Relaxed structures: HgZnSTe

In HgZnSTe, one Zn atom in 8 was replaced by Al or Ga. All runs used one cell of 32 atoms, in which the atoms and the lattice relaxed.

HgZnSTe (Pmm2), relaxed in PBE (VASP):
{"group": "Pmm2", "cell": {"a": 4.227, "b": 4.329, "c": 6.114}, "sites": [["Hg", "1d", 0.5, 0.5, 0.9701], ["S", "1c", 0.5, 0, 0.7255], ["Te", "1b", 0, 0.5, 0.2767], ["Zn", "1a", 0, 0, 0.5276]]}

Al substituting for Zn in HgZnSTe (Pmm2), 1 in 8, relaxed in PBE (VASP):
{"group": "Fmm2", "cell": {"a": 16.834, "b": 17.46, "c": 12.304}, "sites": [["Al", "4a", 0, 0, 0.7338], ["Hg", "16e", 0.1235, 0.1288, 0.5135], ["Hg", "16e", 0.1271, 0.1233, 0.0181], ["S", "8d", 0.1192, 0, 0.6375], ["S", "8d", 0.1262, 0, 0.1392], ["S", "16e", 0.125, 0.2494, 0.1369], ["Te", "8c", 0, 0.1235, 0.8599], ["Te", "8c", 0, 0.1259, 0.3582], ["Te", "16e", 0.2496, 0.1254, 0.8612], ["Zn", "4a", 0, 0, 0.2367], ["Zn", "8b", 0.25, 0.25, 0.2362], ["Zn", "8c", 0, 0.2493, 0.7339], ["Zn", "8d", 0.2491, 0, 0.7406]]}

Ga substituting for Zn in HgZnSTe (Pmm2), 1 in 8, relaxed in PBE (VASP):
{"group": "Fmm2", "cell": {"a": 16.866, "b": 17.437, "c": 12.317}, "sites": [["Ga", "4a", 0, 0, 0.7379], ["Hg", "16e", 0.1242, 0.128, 0.5132], ["Hg", "16e", 0.1274, 0.1235, 0.0182], ["S", "8d", 0.1214, 0, 0.6361], ["S", "8d", 0.1258, 0, 0.1391], ["S", "16e", 0.1251, 0.2498, 0.1369], ["Te", "8c", 0, 0.1251, 0.8616], ["Te", "8c", 0, 0.1259, 0.359], ["Te", "16e", 0.2494, 0.1251, 0.8609], ["Zn", "4a", 0, 0, 0.237], ["Zn", "8b", 0.25, 0.25, 0.2364], ["Zn", "8c", 0, 0.25, 0.7331], ["Zn", "8d", 0.249, 0, 0.7389]]}
